Sr2LiAuIn4 (Amm2)

This crystal was modelled from Sr2PdAuIn4 (Amm2) by replacing Pd by Li.

How was it computed?
r2SCAN: meta-GGA DFT, gave the structure
HSE06: hybrid DFT, relaxed for itself
PBEsol: plane-wave DFT, relaxed for itself
MACE-MPA-0: machine-learned potential, relaxed for itself

Computing times, on virtual CPUs of a shared AMD EPYC server
Method | k-points | One run
r2SCAN | 5×8×8 | 2 min on 1 CPU
PBEsol | 5×8×8 | 77 s on 1 CPU
r2SCAN+rVV10 | 5×8×8 | 74 s on 1 CPU
HSE06 | 4×7×7 | 2 min on 6 CPUs
HISS | 4×7×7 | 71 s on 6 CPUs
MACE-MPA-0 | n/a | under 1 s on 1 CPU
One run is the wall time to compute the 8-atom cell from scratch, at fixed geometry with those k-points, plus any analysis of its bands, orbitals and charges, which differs between methods.

HSE06 tends to make a metal's bands too wide and its moments too large, so a GGA is often nearer to measurement. The density of states is a broadened average over interpolated bands, and can be 20% or more from the value at the Fermi level itself.

Where are the atoms?
data_Sr2LiAuIn4
_symmetry_space_group_name_H-M 'Amm2'
_symmetry_Int_Tables_number 38
_cell_length_a 7.711
_cell_length_b 4.791
_cell_length_c 11.247
_cell_angle_alpha 90
_cell_angle_beta 90
_cell_angle_gamma 90
loop_
_atom_site_label
_atom_site_fract_x
_atom_site_fract_y
_atom_site_fract_z
Sr1 0 0 0.9871
Sr2 0.5 0 0.1375
Li1 0 0 0.2755
In1 0.1939 0 0.6995
In2 0.3046 0 0.4218
Au1 0.5 0 0.8523

What does the calculation predict?
Method | Formation energy (eV/atom) | Volume per atom (Å³) | Bulk modulus (GPa) | Density of states at E_F (states/eV per atom)
r2SCAN | −0.528 | 25.97 | n/a | 0.39
HSE06 | −0.474 | 26.23 | n/a | 0.33
PBEsol | −0.464 | 25.09 | n/a | 0.44
MACE-MPA-0 | −0.447 | 26.48 | 33 | n/a

It has no band gap in r2SCAN, and the states at the Fermi level are mainly In p. It has none in HSE06 or HISS either.

What is known of its stability?
At 0 K, MACE-MPA-0 finds no imaginary vibration in a supercell of 64 atoms.